Mn3Co4Pd (P-4m2)

This crystal was built from Mn3Co4Pt (P-4m2; itself made from Fe3Pt by substitution) by replacing Pt by Pd.

We optimised the atoms and lattice with plane-wave r2SCAN in VASP, keeping the symmetry. We then ran MVS (VASP) and rev-vdW-DF2 (VASP) on the result. For comparison we relaxed it with the machine-learned potential PET-OMat-S.

Computing times, on virtual CPUs of a shared Intel Xeon server
Method | k-points | One run
r2SCAN (VASP) | 10×10×5 | not given
rev-vdW-DF2 (VASP) | 10×10×5 | not given
MVS (VASP) | 10×10×5 | not given
PET-OMat-S | n/a | under 1 s on 1 CPU
PBEsol+DMFT (w2dynamics) | 12×12×6 | 17 min on 16 CPUs
One run is the wall time to compute the 8-atom cell from scratch, at fixed geometry with those k-points, plus any analysis of its bands, orbitals and charges, which differs between methods. DMFT's k-points and times are for primitive cells, which can have fewer atoms, and one run covers its bands and all the iterations of its loop.

r2SCAN tends to overstate a metal's moments. The formation energy's elemental references include antiferromagnetic fcc Mn. MVS is the meta-GGA “made very simple”, a forerunner of SCAN. The density of states is a broadened average over interpolated bands, and can be 20% or more from the value at the Fermi level itself. Bulk Mn3Co4Pd was computed with one antiparallel order, which can lower its symmetry. At its relaxed geometry under PBEsol, the parallel order ends about 110 meV per magnetic atom higher, and no other order was tried. That test may not hold for r2SCAN, which finds much larger moments.

The crystal is tetragonal (P-4m2). Its primitive cell in fractional coordinates:
a, b, c = 3.669, 3.669, 7.462 Å; α, β, γ = 90°, 90°, 90°
Mn 0 0.5 0.7669
Mn 0.5 0 0.2331
Mn 0 0 0.5
Co 0.5 0 0.7701
Co 0 0 0
Co 0.5 0.5 0
Co 0 0.5 0.2299
Pd 0.5 0.5 0.5

Formation energy (eV/atom): PET-OMat-S gives 0.058
Spin moment per atom (μB): MVS gives 0.37, rev-vdW-DF2 gives 0.31
Volume per atom (Å³): PET-OMat-S gives 11.90
Bulk modulus (GPa): PET-OMat-S gives 151
Density of states at E_F (states/eV per atom): MVS gives 1.37, rev-vdW-DF2 gives 1.93

Dynamical mean-field theory (PBEsol+DMFT in w2dynamics; U = 7.3 eV and J = 0.88 eV on Co d; U = 6 eV and J = 0.76 eV on Mn d; U = 5.1 eV and J = 0.7 eV on Pd d) describes the paramagnet at 600 K. Such results depend on U and J. The paramagnet is a bad metal, in which d electrons of Mn scatter too strongly to form quasiparticles, so it has no mass enhancement. It has unscreened d moments of up to 3.7 μB.

At 0 K, PET-OMat-S finds no imaginary vibration in a supercell of 32 atoms.